Relaxed structures: VRuCoGa

Films of VRuCoGa with (110) faces were cut to different thicknesses. Each has the bulk's composition, and bare surfaces. The in-plane lattice was held at the bulk's, and all atoms relaxed.

The (110) surface of VRuCoGa (F-43m), 4.1 Å film, spin-polarized, relaxed in r2SCAN (doubtful):
8
Lattice="5.8731 0 0 0 4.1529 0 0 0 15.0618" pbc="T T F"
Ga 5.814 2.076 6.274
Ru 1.455 0 6.537
Co 4.38 0 6.651
V 3.033 2.076 6.691
V 0.097 0 8.37
Co 1.444 2.076 8.411
Ru 4.392 2.076 8.525
Ga 2.877 0 8.788

The (110) surface of VRuCoGa (F-43m), 4.1 Å film, spin-polarized, relaxed in PBEsol:
8
Lattice="5.8317 0 0 0 4.1236 0 0 0 15.0618" pbc="T T F"
Ga 5.749 2.062 6.251
Ru 1.487 0 6.52
Co 4.361 0 6.698
V 2.982 2.062 6.756
V 0.066 0 8.306
Co 1.445 2.062 8.364
Ru 4.403 2.062 8.542
Ga 2.833 0 8.811

The (110) surface of VRuCoGa (F-43m), 6.2 Å film, spin-polarized, relaxed in r2SCAN (doubtful):
12
Lattice="5.8731 0 0 0 4.1529 0 0 0 17.1237" pbc="T T F"
Ga 5.827 2.076 6.259
Ru 1.423 0 6.558
Co 4.429 0 6.599
V 2.956 2.076 6.61
V 0.067 0 8.562
Ga 2.935 0 8.562
Co 1.451 2.076 8.562
Ru 4.454 2.076 8.562
Co 4.429 0 10.524
V 2.956 2.076 10.514
Ru 1.423 0 10.566
Ga 5.827 2.076 10.865

The (110) surface of VRuCoGa (F-43m), 6.2 Å film, spin-polarized, relaxed in PBEsol:
12
Lattice="5.8317 0 0 0 4.1236 0 0 0 17.1237" pbc="T T F"
Ga 5.761 2.062 6.22
Ru 1.425 0 6.58
V 2.919 2.062 6.624
Co 4.417 0 6.675
V 0.036 0 8.562
Ga 2.912 0 8.562
Co 1.47 2.062 8.562
Ru 4.444 2.062 8.562
Co 4.417 0 10.449
Ru 1.425 0 10.544
V 2.919 2.062 10.499
Ga 5.761 2.062 10.904

The (110) surface of VRuCoGa (F-43m), 8.2 Å film, spin-polarized, relaxed in r2SCAN (doubtful):
16
Lattice="5.8731 0 0 0 4.1529 0 0 0 19.1855" pbc="T T F"
Ga 5.812 2.076 6.257
Ru 1.393 0 6.567
Co 4.39 0 6.603
V 2.95 2.076 6.59
V 0.071 0 8.497
Ru 4.45 2.076 8.543
Ga 2.949 0 8.562
Co 1.477 2.076 8.559
Ru 1.513 0 10.643
Co 4.413 0 10.627
Ga 0.013 2.076 10.623
V 3.008 2.076 10.688
V 0.014 0 12.596
Co 1.454 2.076 12.582
Ru 4.33 2.076 12.619
Ga 2.875 0 12.928

The (110) surface of VRuCoGa (F-43m), 8.2 Å film, spin-polarized, relaxed in PBEsol:
16
Lattice="5.8317 0 0 0 4.1236 0 0 0 19.1855" pbc="T T F"
Ga 5.735 2.062 6.204
Ru 1.398 0 6.581
V 2.94 2.062 6.636
Co 4.376 0 6.682
V 0.055 0 8.489
Co 1.471 2.062 8.543
Ru 4.426 2.062 8.548
Ga 2.925 0 8.578
Ru 1.51 0 10.637
Co 4.387 0 10.642
Ga 0.009 2.062 10.608
V 2.971 2.062 10.696
V 0.024 0 12.549
Co 1.46 2.062 12.504
Ru 4.314 2.062 12.604
Ga 2.82 0 12.981
